Relaxed structures: VFeCoGe

A uniaxial stress strained VFeCoGe along [111]. Positive strain is tensile. The atoms and the rest of the lattice relaxed, so that the only stress is the imposed one.

VFeCoGe (F-43m), spin-polarized, relaxed in PBE (GPAW):
{"group": "F-43m", "cell": {"a": 5.761}, "sites": [["Co", "4c", 0.25, 0.25, 0.25], ["Fe", "4d", 0.25, 0.25, 0.75], ["Ge", "4a", 0, 0, 0], ["V", "4b", 0, 0, 0.5]]}

VFeCoGe (F-43m), -0.75% uniaxial strain along [111], spin-polarized, relaxed in PBE (GPAW):
{"group": "R3m", "cell": {"a": 4.082, "c": 9.903}, "sites": [["Co", "3a", 0, 0, 0.2499], ["Fe", "3a", 0, 0, 0.7497], ["Ge", "3a", 0, 0, 0], ["V", "3a", 0, 0, 0.5004]]}

VFeCoGe (F-43m), -1.5% uniaxial strain along [111], spin-polarized, relaxed in PBE (GPAW):
{"group": "R3m", "cell": {"a": 4.091, "c": 9.829}, "sites": [["Co", "3a", 0, 0, 0.2497], ["Fe", "3a", 0, 0, 0.7494], ["Ge", "3a", 0, 0, 0], ["V", "3a", 0, 0, 0.5008]]}

VFeCoGe (F-43m), -2.25% uniaxial strain along [111], spin-polarized, relaxed in PBE (GPAW):
{"group": "R3m", "cell": {"a": 4.1, "c": 9.754}, "sites": [["Co", "3a", 0, 0, 0.2496], ["Fe", "3a", 0, 0, 0.7491], ["Ge", "3a", 0, 0, 0], ["V", "3a", 0, 0, 0.5012]]}

VFeCoGe (F-43m), -2.25% uniaxial strain along [111], other dimensions held, spin-polarized, relaxed in PBE (GPAW):
{"group": "R3m", "cell": {"a": 4.074, "c": 9.754}, "sites": [["Co", "3a", 0, 0, 0.2497], ["Fe", "3a", 0, 0, 0.7493], ["Ge", "3a", 0, 0, 0], ["V", "3a", 0, 0, 0.5009]]}
